Tetragonal LiLaTi2O6 from first principles

This crystal was built from NaLaSn2O6 (I-42m; itself made from SrTiO3 by substitution) by replacing Na by Li, then replacing Sn by Ti.

Structure relaxed by PBE in the program Quantum ESPRESSO. Also run on that structure: local-orbital PBEsol+U (SIESTA; U = 3 eV on Ti 3d). Relaxed separately: the machine-learned potential MACE-MPA-0+D3(BJ).

Computing times, on virtual CPUs of a shared server
Method | k-points | One run
PBE (Quantum ESPRESSO) | 6×6×6 | 3.5 min on 8 CPUs
PBEsol+U (SIESTA) | 6×6×6 | not given
MACE-MPA-0+D3(BJ) | n/a | under 1 s on 1 CPU
One run is the wall time to compute the 10-atom cell from scratch, at fixed geometry with those k-points, plus any analysis of its bands, orbitals and charges, which differs between methods.

A machine-learned potential finds that this structure, once disturbed, distorts and gains at least 27 meV per atom.

data_LiLaTi2O6
_symmetry_space_group_name_H-M 'I-42m'
_symmetry_Int_Tables_number 121
_cell_length_a 5.421
_cell_length_b 5.421
_cell_length_c 7.803
_cell_angle_alpha 90
_cell_angle_beta 90
_cell_angle_gamma 90
loop_
_atom_site_label
_atom_site_fract_x
_atom_site_fract_y
_atom_site_fract_z
O1 0.3066 0.3066 0.2448
O2 0 0.5 0
Li1 0 0 0.5
Ti1 0 0.5 0.25
La1 0 0 0

Li has 8 O at 2.42 to 2.71 Å.

At 0 K, MACE-MPA-0+D3(BJ) finds it unstable, with imaginary vibration at the zone centre (down to 170i cm⁻¹).

Band gap (eV): PBE gives 2.13, PBEsol+U gives 2.40
Formation energy (eV/atom): PBE gives −3.006, MACE-MPA-0+D3(BJ) gives −3.226
Volume per atom (Å³): PBE gives 11.46, MACE-MPA-0+D3(BJ) gives 11.35

In PBE the gap is direct; the valence edge is mainly O p; the conduction edge is mainly Ti d.

A sample of this composition has been made, with a cell that fits P4/mmm (Zhang et al., 2020).